Orthorhombic TiSnS3Se from first principles

The starting structure is that of SnS2 (Fd-3m), with 1/4 of the S replaced by Se and 1/2 of the Sn replaced by Ti in one ordered arrangement.

r2SCAN: meta-GGA DFT (our DFT code), gave the structure
PBEsol: plane-wave DFT (our DFT code), relaxed for itself
PET-OMat-S: machine-learned potential, relaxed for itself

Computing times, on virtual CPUs of a shared AMD EPYC server
Method | k-points | One run
r2SCAN (our DFT code) | 6×6×6 | 2.7 min on 1 CPU
r2SCAN (VASP) | 6×6×6 | not given
PBEsol (our DFT code) | 6×6×6 | 1.8 min on 1 CPU
mBEEF (VASP) | 6×6×6 | not given
r2SCAN+SOC (our DFT code) | 6×6×6 | 5.6 min on 4 CPUs
HSE06 (our DFT code) | 6×6×6 | 3.7 min on 8 CPUs
PET-OMat-S | n/a | under 1 s on 1 CPU
PBEsol+DMFT (w2dynamics) | 6×6×6 | not given
One run is the wall time to compute the 12-atom cell from scratch, at fixed geometry with those k-points, plus any analysis of its bands, orbitals and charges, which differs between methods. DMFT's k-points and times are for primitive cells, which can have fewer atoms, and one run covers its bands and all the iterations of its loop.

The formation energy's elemental references include the S8 molecule. The density of states is a broadened average over interpolated bands, and can be 20% or more from the value at the Fermi level itself.

Property | Method and value
Formation energy (eV/atom) | r2SCAN gives −0.920, PBEsol gives −0.804, PET-OMat-S gives −0.756
Volume per atom (Å³) | r2SCAN gives 22.96, PBEsol gives 22.24, PET-OMat-S gives 23.38
Bulk modulus (GPa) | PBEsol gives 39
Density of states within 0.4 eV of E_F (states/eV per atom) | r2SCAN gives 0.15, PBEsol gives 0.27
Shear modulus (GPa) | PBEsol gives 21
Debye temperature from elasticity (K) | PBEsol gives 263

It has no band gap in r2SCAN, and the states at the Fermi level are mainly Se p and S p. Dynamical mean-field theory (PBEsol+DMFT in w2dynamics; U = 3.7 eV and J = 0.57 eV on Ti d; a static U of 3 eV on S p and 3 eV on Se p) describes the paramagnet at 600 K. Such results depend on U and J, and some true Mott insulators stay metals. The paramagnet is a semimetal, or has a gap too narrow to survive at this temperature. It has no large unscreened d moment.

At 0 K, PBEsol finds no imaginary vibration at the zone centre, though PET-OMat-S finds it unstable, with imaginary vibration at the zone centre (down to 83i cm⁻¹).

{"space_group": "Imm2 (No. 44)", "abc_angstrom": [7.039, 7.521, 10.411], "angles": [90, 90, 90], "sites": [["S", "4d", 0, 0.2239, 0.6246], ["S", "4d", 0, 0.275, 0.1227], ["S", "4c", 0.2514, 0, 0.8692], ["Ti", "4c", 0.2482, 0, 0.6348], ["Se", "4c", 0.267, 0, 0.3779], ["Sn", "4d", 0, 0.2497, 0.3709]]}